Relaxed structures: Cd5Se4Te

Films of Cd5Se4Te with (100) faces were cut to different thicknesses. Each has the bulk's composition, and bare surfaces. Indices refer to the conventional cell of the ordered crystal (I-4). On the cubic axes of the simpler crystal in which Se and Te aren't told apart, (100) is of the type {310}. The in-plane lattice was held at the bulk's, and all atoms relaxed.

Cd5Se4Te (I-4), relaxed in PBEsol:
{"group": "I-4", "cell": {"a": 9.739, "c": 6.164}, "sites": [["Cd", "2a", 0, 0, 0], ["Cd", "8g", 0.105, 0.2928, 0.5149], ["Se", "8g", 0.0995, 0.8037, 0.7492], ["Te", "2c", 0, 0.5, 0.25]]}

Cd5Se4Te (I-4), relaxed in r2SCAN+D3(BJ):
{"group": "I-4", "cell": {"a": 9.773, "c": 6.184}, "sites": [["Cd", "2a", 0, 0, 0], ["Cd", "8g", 0.1052, 0.2927, 0.5153], ["Se", "8g", 0.0994, 0.8039, 0.7492], ["Te", "2c", 0, 0.5, 0.25]]}

The (100) surface of Cd5Se4Te (I-4), 4.9 Å film, relaxed in HSE06:
10
Lattice="9.8419 0 0 0 6.2288 0 0 0 17.0362" pbc="T T F"
Se 6.184 2.016 6.467
Se 2.928 4.579 7.372
Cd 6.818 0.089 7.902
Cd 8.131 2.956 8.06
Te 0 0.897 8.518
Cd 4.921 3.182 8.518
Cd 1.711 2.956 8.976
Cd 3.024 0.089 9.135
Se 6.914 4.579 9.664
Se 3.658 2.016 10.569

The (100) surface of Cd5Se4Te (I-4), 4.9 Å film, relaxed in PBEsol:
10
Lattice="9.7392 0 0 0 6.1642 0 0 0 17.0362" pbc="T T F"
Se 6.167 2.018 6.507
Se 2.925 4.547 7.298
Cd 6.755 0.096 7.957
Cd 8.057 2.913 8.19
Te 0 0.806 8.518
Cd 4.87 3.161 8.518
Cd 1.682 2.913 8.847
Cd 2.984 0.096 9.08
Se 6.815 4.547 9.739
Se 3.572 2.018 10.529

The (100) surface of Cd5Se4Te (I-4), 4.9 Å film, relaxed in r2SCAN:
10
Lattice="9.8278 0 0 0 6.2186 0 0 0 17.0362" pbc="T T F"
Se 6.187 2.012 6.479
Se 2.947 4.58 7.324
Cd 6.792 0.091 7.937
Cd 8.114 2.951 8.122
Te 0 0.876 8.518
Cd 4.914 3.176 8.518
Cd 1.714 2.951 8.915
Cd 3.035 0.091 9.099
Se 6.881 4.58 9.712
Se 3.641 2.012 10.557

The (100) surface of Cd5Se4Te (I-4), 4.9 Å film, relaxed in r2SCAN+D3(BJ):
10
Lattice="9.7728 0 0 0 6.1839 0 0 0 17.0362" pbc="T T F"
Se 6.147 2.002 6.467
Se 2.925 4.552 7.318
Cd 6.748 0.091 7.938
Cd 8.077 2.945 8.101
Te 0 0.858 8.518
Cd 4.886 3.154 8.518
Cd 1.696 2.945 8.935
Cd 3.024 0.091 9.098
Se 6.847 4.552 9.718
Se 3.626 2.002 10.569

The (100) surface of Cd5Se4Te (I-4), 9.7 Å film, relaxed in HSE06:
20
Lattice="9.8419 0 0 0 6.2288 0 0 0 21.9063" pbc="T T F"
Se 5.726 1.756 6.289
Se 3.2 4.904 7.396
Cd 1.551 3.09 7.487
Cd 6.875 0.168 7.745
Cd 4.973 3.084 8.341
Te 9.709 1.266 8.392
Cd 2.13 6.064 9.519
Se 6.865 4.612 9.577
Se 3.942 1.554 10.437
Cd 8.948 3.088 10.438
Se 0.979 4.669 11.469
Cd 5.814 6.202 11.468
Se 7.898 1.497 12.329
Cd 2.791 2.95 12.388
Te 5.053 4.38 13.514
Cd 9.79 6.199 13.566
Cd 7.888 3.282 14.161
Cd 3.37 6.205 14.42
Se 1.721 1.79 14.511
Se 9.037 4.87 15.617

The (100) surface of Cd5Se4Te (I-4), 9.7 Å film, relaxed in PBEsol:
20
Lattice="9.7392 0 0 0 6.1642 0 0 0 21.9063" pbc="T T F"
Se 5.475 1.628 6.388
Se 3.23 4.911 7.398
Cd 1.624 3.063 7.602
Cd 6.781 0.193 7.854
Te 9.598 1.252 8.377
Cd 4.921 3.08 8.409
Cd 2.112 6.018 9.495
Se 6.818 4.54 9.628
Cd 8.907 3.032 10.438
Se 3.88 1.563 10.462
Se 0.989 4.645 11.444
Cd 5.702 6.114 11.468
Se 7.791 1.458 12.278
Cd 2.758 2.936 12.412
Te 5.011 4.334 13.529
Cd 9.688 6.162 13.497
Cd 7.828 3.275 14.052
Cd 3.245 6.145 14.304
Se 1.639 1.829 14.509
Se 9.134 4.71 15.518

The (100) surface of Cd5Se4Te (I-4), 9.7 Å film, relaxed in r2SCAN:
20
Lattice="9.8278 0 0 0 6.2186 0 0 0 21.9063" pbc="T T F"
Se 5.692 1.767 6.325
Se 3.252 4.924 7.417
Cd 1.633 3.08 7.547
Cd 6.732 0.128 7.796
Te 9.688 1.268 8.308
Cd 4.977 3.077 8.407
Cd 2.102 6.093 9.493
Se 6.867 4.596 9.632
Cd 8.979 3.05 10.389
Se 3.929 1.554 10.468
Se 0.985 4.663 11.439
Cd 5.763 6.159 11.517
Se 7.875 1.486 12.274
Cd 2.812 2.984 12.413
Cd 9.765 6.187 13.499
Te 5.054 4.377 13.599
Cd 8.01 3.238 14.11
Cd 3.281 6.189 14.359
Se 1.662 1.815 14.489
Se 9.05 4.877 15.581

The (100) surface of Cd5Se4Te (I-4), 9.7 Å film, relaxed in r2SCAN+D3(BJ):
20
Lattice="9.7728 0 0 0 6.1839 0 0 0 21.9063" pbc="T T F"
Se 5.63 1.753 6.335
Se 3.242 4.912 7.418
Cd 1.632 3.061 7.553
Cd 6.686 0.127 7.805
Te 9.623 1.254 8.302
Cd 4.95 3.065 8.426
Cd 2.088 6.061 9.492
Se 6.836 4.569 9.644
Cd 8.937 3.024 10.386
Se 3.904 1.549 10.473
Se 0.982 4.641 11.434
Cd 5.722 6.116 11.52
Se 7.823 1.477 12.263
Cd 2.798 2.969 12.414
Cd 9.709 6.157 13.48
Te 5.036 4.346 13.605
Cd 7.973 3.219 14.101
Cd 3.254 6.153 14.353
Se 1.644 1.82 14.488
Se 9.029 4.845 15.571

The (100) surface of Cd5Se4Te (I-4), 14.6 Å film, relaxed in HSE06:
30
Lattice="9.8419 0 0 0 6.2288 0 0 0 26.7764" pbc="T T F"
Se 5.733 1.751 6.214
Se 3.147 4.92 7.36
Cd 1.492 3.115 7.522
Cd 6.935 0.2 7.674
Cd 4.958 3.107 8.236
Te 9.694 1.268 8.462
Se 6.856 4.619 9.496
Cd 2.16 6.08 9.522
Se 3.965 1.606 10.362
Cd 8.869 3.11 10.485
Cd 5.91 0.075 11.354
Se 0.993 4.618 11.441
Se 7.908 1.519 12.406
Cd 2.892 2.98 12.365
Te 4.921 4.649 13.388
Cd 0 6.178 13.388
Se 1.934 1.519 14.37
Cd 6.95 2.98 14.412
Se 8.849 4.618 15.335
Cd 3.932 0.075 15.422
Cd 0.972 3.11 16.292
Se 5.877 1.606 16.414
Se 2.986 4.619 17.281
Cd 7.681 6.08 17.254
Te 0.148 1.268 18.314
Cd 4.884 3.107 18.54
Cd 2.907 0.2 19.103
Cd 8.35 3.115 19.254
Se 6.695 4.92 19.417
Se 4.109 1.751 20.563

The (100) surface of Cd5Se4Te (I-4), 14.6 Å film, relaxed in PBEsol:
30
Lattice="9.7392 0 0 0 6.1642 0 0 0 26.7764" pbc="T T F"
Se 5.477 1.62 6.32
Se 3.145 4.925 7.396
Cd 1.535 3.09 7.67
Cd 6.841 0.234 7.788
Cd 4.888 3.102 8.305
Te 9.576 1.238 8.496
Se 6.793 4.546 9.547
Cd 2.138 6.023 9.557
Se 3.913 1.611 10.399
Cd 8.804 3.064 10.508
Cd 5.838 0.079 11.36
Se 0.992 4.575 11.462
Se 7.827 1.496 12.404
Cd 2.86 2.951 12.399
Te 4.87 4.615 13.388
Cd 0 6.113 13.388
Se 1.912 1.496 14.373
Cd 6.879 2.951 14.378
Se 8.747 4.575 15.314
Cd 3.901 0.079 15.417
Cd 0.936 3.064 16.268
Se 5.826 1.611 16.378
Se 2.946 4.546 17.229
Cd 7.601 6.023 17.22
Te 0.163 1.238 18.28
Cd 4.851 3.102 18.471
Cd 2.898 0.234 18.988
Cd 8.204 3.09 19.107
Se 6.594 4.925 19.38
Se 4.262 1.62 20.457

The (100) surface of Cd5Se4Te (I-4), 14.6 Å film, relaxed in r2SCAN:
30
Lattice="9.8278 0 0 0 6.2186 0 0 0 26.7764" pbc="T T F"
Se 5.71 1.75 6.227
Se 3.175 4.934 7.373
Cd 1.546 3.107 7.599
Cd 6.866 0.187 7.705
Cd 4.963 3.108 8.259
Te 9.677 1.255 8.438
Se 6.864 4.601 9.521
Cd 2.156 6.081 9.527
Se 3.963 1.615 10.368
Cd 8.884 3.081 10.477
Cd 5.907 0.083 11.356
Se 0.998 4.61 11.442
Se 7.906 1.516 12.407
Cd 2.889 2.977 12.375
Te 4.914 4.651 13.388
Cd 0 6.157 13.388
Se 1.922 1.516 14.37
Cd 6.939 2.977 14.401
Se 8.83 4.61 15.335
Cd 3.921 0.083 15.421
Cd 0.944 3.081 16.3
Se 5.865 1.615 16.408
Cd 7.672 6.081 17.249
Se 2.964 4.601 17.256
Te 0.15 1.255 18.338
Cd 4.865 3.108 18.517
Cd 2.962 0.187 19.072
Cd 8.282 3.107 19.178
Se 6.652 4.934 19.403
Se 4.118 1.75 20.55

The (100) surface of Cd5Se4Te (I-4), 14.6 Å film, relaxed in r2SCAN+D3(BJ):
30
Lattice="9.7728 0 0 0 6.1839 0 0 0 26.7764" pbc="T T F"
Se 5.654 1.732 6.243
Se 3.161 4.923 7.385
Cd 1.538 3.093 7.621
Cd 6.827 0.186 7.722
Cd 4.933 3.095 8.278
Te 9.618 1.237 8.455
Se 6.828 4.571 9.539
Cd 2.149 6.045 9.548
Se 3.941 1.616 10.38
Cd 8.838 3.058 10.487
Cd 5.872 0.085 11.36
Se 0.995 4.583 11.451
Se 7.863 1.504 12.41
Cd 2.874 2.958 12.386
Te 4.886 4.63 13.388
Cd 0 6.117 13.388
Se 1.909 1.504 14.367
Cd 6.899 2.958 14.39
Se 8.778 4.583 15.325
Cd 3.9 0.085 15.417
Cd 0.934 3.058 16.289
Se 5.831 1.616 16.396
Se 2.944 4.571 17.238
Cd 7.624 6.045 17.229
Te 0.155 1.237 18.321
Cd 4.839 3.095 18.498
Cd 2.946 0.186 19.054
Cd 8.235 3.093 19.155
Se 6.612 4.923 19.391
Se 4.118 1.732 20.533

The (100) surface of Cd5Se4Te (I-4), 19.5 Å film, relaxed in HSE06:
40
Lattice="9.8419 0 0 0 6.2288 0 0 0 31.6465" pbc="T T F"
Se 5.753 1.768 6.191
Se 3.148 4.922 7.329
Cd 1.491 3.12 7.494
Cd 6.925 0.206 7.661
Cd 4.959 3.114 8.211
Te 9.692 1.274 8.436
Se 6.845 4.63 9.487
Cd 2.159 6.085 9.491
Se 3.967 1.607 10.33
Cd 8.867 3.121 10.452
Cd 5.898 0.079 11.355
Se 0.997 4.621 11.409
Cd 2.901 2.981 12.33
Se 7.895 1.544 12.38
Cd 9.828 6.196 13.334
Te 4.907 4.653 13.393
Se 1.93 1.518 14.326
Cd 6.966 3.013 14.397
Se 8.868 4.654 15.292
Cd 3.878 0.068 15.433
Cd 1.043 3.182 16.214
Se 5.895 1.54 16.354
Cd 7.797 6.127 17.249
Se 2.991 4.633 17.32
Te 0.014 1.539 18.253
Cd 4.934 3.082 18.313
Se 6.868 4.658 19.267
Cd 2.02 6.096 19.316
Se 3.923 1.507 20.238
Cd 8.865 3.194 20.292
Cd 5.896 0.007 21.194
Se 0.954 4.721 21.316
Se 7.918 1.516 22.16
Cd 2.762 2.97 22.156
Te 5.071 4.388 23.21
Cd 9.804 6.228 23.435
Cd 7.838 3.32 23.985
Cd 3.43 0.005 24.153
Se 1.773 1.808 24.317
Se 9.01 4.882 25.455

The (100) surface of Cd5Se4Te (I-4), 19.5 Å film, relaxed in PBEsol:
40
Lattice="9.7392 0 0 0 6.1642 0 0 0 31.6465" pbc="T T F"
Se 5.455 1.637 6.318
Se 3.104 4.925 7.391
Cd 1.491 3.094 7.671
Cd 6.782 0.234 7.801
Cd 4.85 3.108 8.306
Te 9.531 1.245 8.497
Cd 2.096 6.031 9.546
Se 6.744 4.556 9.566
Se 3.884 1.605 10.391
Cd 8.766 3.076 10.505
Cd 5.796 0.081 11.393
Se 0.967 4.576 11.452
Se 7.781 1.525 12.409
Cd 2.845 2.955 12.383
Te 4.839 4.607 13.423
Cd 9.698 6.137 13.351
Se 1.888 1.496 14.347
Cd 6.883 2.985 14.412
Se 8.771 4.605 15.294
Cd 3.832 0.082 15.437
Cd 1.038 3.164 16.209
Se 5.838 1.523 16.352
Cd 7.726 6.067 17.234
Se 2.982 4.578 17.299
Te 0.031 1.525 18.224
Cd 4.91 3.055 18.296
Se 6.828 4.607 19.237
Cd 2.025 6.037 19.263
Se 3.903 1.494 20.194
Cd 8.813 3.163 20.254
Cd 5.843 6.159 21.142
Se 0.986 4.687 21.256
Se 7.865 1.474 22.081
Cd 2.773 2.949 22.1
Te 5.078 4.327 23.149
Cd 0.02 0.026 23.341
Cd 7.827 3.316 23.845
Cd 3.379 0.012 23.976
Se 1.765 1.843 24.256
Se 9.154 4.719 25.329

The (100) surface of Cd5Se4Te (I-4), 19.5 Å film, relaxed in r2SCAN:
40
Lattice="9.8278 0 0 0 6.2186 0 0 0 31.6465" pbc="T T F"
Se 5.717 1.764 6.205
Se 3.169 4.938 7.342
Cd 1.538 3.112 7.57
Cd 6.832 0.185 7.695
Cd 4.955 3.114 8.237
Te 9.665 1.263 8.407
Se 6.842 4.611 9.518
Cd 2.142 6.088 9.492
Se 3.96 1.611 10.337
Cd 8.877 3.093 10.442
Cd 5.887 0.084 11.367
Se 0.999 4.612 11.409
Cd 2.899 2.979 12.339
Se 7.886 1.545 12.38
Cd 9.809 6.182 13.328
Te 4.899 4.65 13.406
Se 1.921 1.514 14.324
Cd 6.961 3.006 14.401
Se 8.857 4.65 15.291
Cd 3.865 0.075 15.441
Cd 1.049 3.185 16.205
Se 5.885 1.54 16.356
Cd 7.781 6.115 17.246
Se 2.993 4.623 17.323
Te 0.015 1.54 18.241
Cd 4.933 3.073 18.319
Se 6.856 4.655 19.266
Cd 2.015 6.089 19.308
Se 3.915 1.503 20.238
Cd 8.855 3.193 20.28
Cd 5.864 6.203 21.205
Se 0.954 4.72 21.309
Se 7.9 1.502 22.129
Cd 2.772 2.979 22.155
Te 5.077 4.373 23.239
Cd 9.787 0.004 23.409
Cd 7.91 3.294 23.952
Cd 3.376 0.003 24.076
Se 1.745 1.828 24.304
Se 9.024 4.874 25.442

The (100) surface of Cd5Se4Te (I-4), 19.5 Å film, relaxed in r2SCAN+D3(BJ):
40
Lattice="9.7728 0 0 0 6.1839 0 0 0 31.6465" pbc="T T F"
Se 5.664 1.744 6.236
Se 3.158 4.925 7.369
Cd 1.536 3.095 7.609
Cd 6.807 0.191 7.73
Cd 4.935 3.105 8.269
Te 9.611 1.244 8.443
Cd 2.143 6.05 9.528
Se 6.813 4.584 9.552
Se 3.944 1.611 10.362
Cd 8.835 3.072 10.468
Cd 5.855 0.084 11.389
Se 1.002 4.584 11.434
Se 7.843 1.538 12.398
Cd 2.891 2.959 12.364
Cd 9.753 6.145 13.336
Te 4.875 4.627 13.422
Se 1.908 1.501 14.332
Cd 6.924 2.987 14.41
Se 8.808 4.625 15.292
Cd 3.842 0.078 15.447
Cd 1.045 3.17 16.199
Se 5.851 1.533 16.355
Cd 7.735 6.079 17.237
Se 2.978 4.593 17.315
Te 0.011 1.535 18.224
Cd 4.906 3.053 18.311
Se 6.816 4.629 19.248
Cd 1.995 6.051 19.283
Se 3.885 1.492 20.213
Cd 8.804 3.176 20.258
Cd 5.824 6.164 21.178
Se 0.942 4.703 21.284
Se 7.846 1.492 22.095
Cd 2.744 2.958 22.118
Te 5.048 4.336 23.203
Cd 9.725 0.013 23.378
Cd 7.852 3.283 23.916
Cd 3.351 0.003 24.038
Se 1.728 1.833 24.278
Se 8.995 4.836 25.41
